Tetragonal SnC3Si12 from first principles

This crystal was modelled from GeSi3 (P-4m2; itself made from Si by substitution) by replacing Ge by Sn, then replacing 75% of the Sn by C in an ordered pattern.

Method
Structure relaxed by LDA in a DFT program. Relaxed separately: the machine-learned potential PET-OMAD-S and r2SCAN.

Computing times, on virtual CPUs of a shared Intel Xeon (Granite Rapids) server
Method | k-points | One run
LDA | 6×6×6 | 96 s on 1 CPU
r2SCAN | 6×6×6 | 71 s on 1 CPU
PET-OMAD-S | n/a | under 1 s on 1 CPU
One run is the wall time to compute the 16-atom cell from scratch, at fixed geometry with those k-points, plus any analysis of its bands, orbitals and charges, which differs between methods.

The density of states is a broadened average over interpolated bands, and can be 20% or more from the value at the Fermi level itself. The formation energy's elemental references include diamond-cubic C.

Properties
Formation energy (eV/atom): LDA gives 0.338, PET-OMAD-S gives 0.291, r2SCAN gives 0.349
Volume per atom (Å³): LDA gives 16.28, PET-OMAD-S gives 16.62, r2SCAN gives 16.82
Density of states within 0.4 eV of E_F (states/eV per atom): LDA gives 0.21, r2SCAN gives 0.15

It has no band gap in LDA.

Stability
At 0 K, PET-OMAD-S finds a vibration that is very soft or unstable. In LDA it is unstable against its elements.

Structure
The crystal is tetragonal (I-4m2). Its primitive cell in extended XYZ format, in Å:
16
Lattice="0 7.2239 0 -7.2239 0 0 3.612 3.612 4.9929" pbc="T T T"
Si -5.418 7.262 1.476
Si -1.806 7.547 1.336
Si -5.418 3.574 1.476
Si -1.806 3.289 1.336
Si 0 0 0
Si -3.612 0 0
Si 0 3.612 0
Si -3.612 3.612 0
Si 0.038 9.03 3.517
Si -3.65 9.03 3.517
Si 0.323 5.418 3.657
Si -3.935 5.418 3.657
C 1.806 1.806 2.496
C -1.806 9.03 2.525
C -5.418 5.418 2.468
Sn -1.806 5.418 2.496